Li2Cr3TeO8 (P63mc)

The starting structure is Materials Project mp-778197.

Method
VASP relaxed the atoms and the lattice in PBE+U, with PBE PAW potentials (Li_sv, O, Cr_pv, Te), a 520 eV cutoff, Gaussian smearing of 0.05 eV, U = 3.7 eV on Cr d and 5×5×3 k-points along the computed cell's own vectors. r2SCAN was run once at that geometry, with no U, from the same starting spins. Its potential for Cr has the 3p shell in the core. The spins are collinear and spin–orbit coupling is left out, so no moment has an orbital part. An atom's moment is the part within a sphere round it, so the atoms' moments needn't add up to the cell's. In a test, such moments on V to Ni lay typically 0.2 to 0.4 μB from measured ordered moments. In a test, a search of spin orders like the one below ended with antiparallel spins for three in four known antiferromagnets, and with parallel ones for seven in eight ferromagnets.

Computing times, on virtual CPUs of a shared server
Method | k-points | Work | Runs | Total CPU time
PBE+U (VASP) | 5×5×3 | 1 cell of 28 atoms, relaxed | 5 | 3.7 h
r2SCAN (VASP) | 5×5×3 | 1 cell of 28 atoms, fixed geometry | 1 | 69 min
A total includes any relaxation, mostly from another method's geometry, and further runs for band edges, spin states, other properties or references, whose cells and meshes can differ.

In a metal, r2SCAN tends to overstate moments. The PBE+U formation energy is against the pure elements, each relaxed by the same method but with no U on Cr. It includes the fitted corrections of Wang et al. (2021) that the Materials Project uses: −0.687 eV for each O and −1.999 eV for each Cr. In a test on known compounds, such values lay typically 0.05 eV per atom from measured enthalpies, and over 0.18 in one case of ten. It doesn't show whether the crystal is stable against other compounds.

Results
Net spin moment of the 28-atom cell: PBE+U gives 16.11 μB, r2SCAN gives 16.00 μB
Formation energy: PBE+U gives −2.177 eV/atom
Volume: PBE+U gives 10.86 Å³ per atom

In PBE+U the state given has parallel spins, and no gap or one of under 0.1 eV. Its spins started with sizes of 4 μB on Cr. The crystal was first relaxed from a start with parallel spins, and two other patterns of signs were then tried at that geometry. The first state is the one given. The nearest other had antiparallel spins that cancel, and lay 21 meV per atom of Cr above it. An order that wasn't tried may lie lower. The relaxation kept the symmetry of the atoms and their starting spins. Any distortions of under 0.02 Å were then averaged out.

Structure
The crystal is hexagonal (P63mc). Its 28-atom cell in POSCAR format:
Li2Cr3TeO8
1.0
6.003 0 0
-3.0015 5.1987 0
0 0 9.748
Li O Cr Te
4 16 6 2
Direct
0.6667 0.3333 0.4071
0 0 0.4905
0 0 0.9905
0.3333 0.6667 0.9071
0.8417 0.6834 0.0962
0.5169 0.4831 0.8391
0.6667 0.3333 0.6103
0 0 0.8081
0 0 0.3081
0.3166 0.1583 0.0962
0.9663 0.4831 0.8391
0.5169 0.0337 0.8391
0.1583 0.8417 0.5962
0.8417 0.1583 0.0962
0.4831 0.9663 0.3391
0.0337 0.5169 0.3391
0.3333 0.6667 0.1103
0.6834 0.8417 0.5962
0.4831 0.5169 0.3391
0.1583 0.3166 0.5962
0.8307 0.6615 0.7145
0.3385 0.1693 0.7145
0.8307 0.1693 0.7145
0.1693 0.8307 0.2145
0.6615 0.8307 0.2145
0.1693 0.3385 0.2145
0.6667 0.3333 0.9885
0.3333 0.6667 0.4885

Spin moments in μB, in the same order of atoms:
PBE+U: 0.00 0.00 0.00 0.00 −0.12 −0.12 −0.02 −0.02 −0.02 −0.12 −0.12 −0.12 −0.12 −0.12 −0.12 −0.12 −0.02 −0.12 −0.12 −0.12 2.91 2.91 2.91 2.91 2.91 2.91 −0.11 −0.11
r2SCAN: 0.00 0.00 0.00 0.00 −0.11 −0.10 0.02 0.02 0.02 −0.11 −0.10 −0.10 −0.11 −0.11 −0.10 −0.10 0.02 −0.11 −0.10 −0.11 2.83 2.83 2.83 2.83 2.83 2.83 −0.09 −0.09